Computed properties of V3TaRu2 (P4/mmm)

V3TaRu2 was derived from V3WRu2 (P4/mmm) by replacing W by Ta.

How was it computed?
The DFT code relaxed the cell in r2SCAN, with the DFT code's soft PAW datasets, plane waves to 500 eV, Gaussian smearing of 0.1 eV. A copy was also relaxed with PBEsol.

Computing times, on virtual CPUs of a shared Intel Xeon server
Method | k-points | One run
r2SCAN | 12×12×4 | 62 s on 1 CPU
PBEsol | 12×12×4 | 46 s on 1 CPU
r2SCAN+SOC | 12×12×4 | 90 s on 1 CPU
HSE06 | 10×10×3 | 53 s on 4 CPUs
One run is the wall time to compute the 6-atom cell from scratch, at fixed geometry with those k-points, plus any analysis of its bands, orbitals and charges, which differs between methods.

The plasma energy is the unscreened one, from the bands' slopes on the Fermi surface, which was sampled on a fine grid of its own, and not on the k-mesh. It is not the plasmon's energy, which is shifted by transitions between bands. Among metals that have been measured, Drude fits to optical data mostly come within 10% of such values for simple and noble metals. They are up to about 40% lower for transition metals and their compounds, and lower still for strongly correlated ones. The mean over directions is a root mean square. Spin-orbit coupling can matter with Ta: in tests on metals with 5d elements, it lowered the plasma energy by 5% typically and 17% at most. The resistivity is only the part that phonons cause in a perfect, ordered crystal, by the Boltzmann equation with harmonic phonons and no thermal expansion. In tests, half of 74 compounds measured 1.1 to 2 times r2SCAN's value, or 1.2 to 2.1 times PBEsol's, in part from their defects. A quarter measured more, carbides often several times as much, and a few about a third less than was computed. Spin-orbit coupling is left out, and can matter with Ta: in tests with Ta, W, Re, Ir and Pt, leaving it out put the resistivity 4 to 36% low. With a mean free path under about 3 nm a real metal's resistivity begins to saturate. That is left out, and may be why PBEsol puts titanium's and vanadium's about 25% high. Vanadium's is 60% high in r2SCAN, which makes its coupling too strong. The mean over directions is the inverse of the mean conductivity, and is near a polycrystal's value.

Where are the atoms?
{"space_group": "P4/mmm (No. 123)", "abc_angstrom": [3.023, 3.023, 9.242], "angles": [90, 90, 90], "sites": [["V", "1a", 0, 0, 0], ["V", "2g", 0, 0, 0.3248], ["Ru", "2h", 0.5, 0.5, 0.1614], ["Ta", "1d", 0.5, 0.5, 0.5]]}

What is known of its stability?
At 0 K, r2SCAN finds no imaginary vibration in a supercell of 192 atoms.

What does the calculation predict?
Property | Method and value
Formation energy (eV/atom) | r2SCAN gives −0.256, PBEsol gives −0.201
Volume per atom (Å³) | r2SCAN gives 14.08, PBEsol gives 13.82
Resistivity from phonons at 300 K (mean over directions), in μΩ cm | r2SCAN gives 64.5, PBEsol gives 56.3
Drude plasma energy (mean over directions), in eV | r2SCAN gives 4.31, PBEsol gives 4.47

It has no band gap in r2SCAN, and the states at the Fermi level are mainly V d. It has none in HSE06 either.